Relaxed structures: MgGeN2

In strained MgGeN2, one Ge atom in 9 was replaced by Ga, Sb or Bi. All runs used one cell of 36 atoms, in which the atoms and the lattice normal to the strained plane relaxed.

MgGeN2 (P3m1), under -0.5% of biaxial strain in the (0001) plane (on the ordered crystal's own axes), relaxed in PBE (Quantum ESPRESSO):
{"group": "P3m1", "cell": {"a": 3.228, "c": 5.422}, "sites": [["Ge", "1c", "2/3", "1/3", 0.9718], ["Mg", "1a", 0, 0, 0.5117], ["N", "1a", 0, 0, 0.1117], ["N", "1c", "2/3", "1/3", 0.6449]]}

Ga substituting for Ge in MgGeN2 (P3m1), under -0.5% of biaxial strain in the (0001) plane (on the ordered crystal's own axes), 1 in 9, spin-polarized, relaxed in PBE (Quantum ESPRESSO):
{"group": "R3m", "cell": {"a": 9.683, "c": 16.309}, "sites": [["Ga", "3a", 0, 0, 0.4513], ["Ge", "3a", 0, 0, 0.1204], ["Ge", "3a", 0, 0, 0.7866], ["Ge", "18c", 0.0001, 0.3358, 0.7861], ["Mg", "9b", 0.2219, 0.4437, 0.2757], ["Mg", "9b", 0.222, 0.444, 0.9416], ["Mg", "9b", 0.2222, 0.1111, 0.9409], ["N", "3a", 0, 0, 0.2296], ["N", "3a", 0, 0, 0.5657], ["N", "3a", 0, 0, 0.8958], ["N", "9b", 0.218, 0.4359, 0.0729], ["N", "9b", 0.2216, 0.4432, 0.4079], ["N", "9b", 0.2222, 0.4444, 0.741], ["N", "18c", 0.0001, 0.3331, 0.5623]]}

Sb substituting for Ge in MgGeN2 (P3m1), under -0.5% of biaxial strain in the (0001) plane (on the ordered crystal's own axes), 1 in 9, relaxed in PBE (Quantum ESPRESSO):
{"group": "R3m", "cell": {"a": 9.683, "c": 16.391}, "sites": [["Ge", "3a", 0, 0, 0.1214], ["Ge", "3a", 0, 0, 0.7871], ["Ge", "18c", 0.0045, 0.3342, 0.7872], ["Mg", "9b", 0.2202, 0.4403, 0.2765], ["Mg", "9b", 0.2208, 0.4415, 0.9392], ["Mg", "9b", 0.222, 0.111, 0.9406], ["N", "3a", 0, 0, 0.2303], ["N", "3a", 0, 0, 0.5697], ["N", "3a", 0, 0, 0.8956], ["N", "9b", 0.2121, 0.4241, 0.0711], ["N", "9b", 0.222, 0.111, 0.0743], ["N", "9b", 0.2221, 0.4442, 0.4079], ["N", "18c", 0.0004, 0.3324, 0.5621], ["Sb", "3a", 0, 0, 0.4511]]}

Bi substituting for Ge in MgGeN2 (P3m1), under -0.5% of biaxial strain in the (0001) plane (on the ordered crystal's own axes), 1 in 9, spin-polarized, relaxed in PBE (Quantum ESPRESSO):
{"group": "R3m", "cell": {"a": 9.683, "c": 16.458}, "sites": [["Bi", "3a", 0, 0, 0.456], ["Ge", "3a", 0, 0, 0.121], ["Ge", "3a", 0, 0, 0.7865], ["Ge", "18c", 0.0061, 0.3366, 0.7867], ["Mg", "9b", 0.2184, 0.4367, 0.2788], ["Mg", "9b", 0.2203, 0.4405, 0.9384], ["Mg", "9b", 0.222, 0.4441, 0.6061], ["N", "3a", 0, 0, 0.2297], ["N", "3a", 0, 0, 0.5826], ["N", "3a", 0, 0, 0.8948], ["N", "9b", 0.2056, 0.4112, 0.0683], ["N", "9b", 0.221, 0.4421, 0.4088], ["N", "9b", 0.222, 0.111, 0.0738], ["N", "18c", 0.0018, 0.335, 0.2277]]}
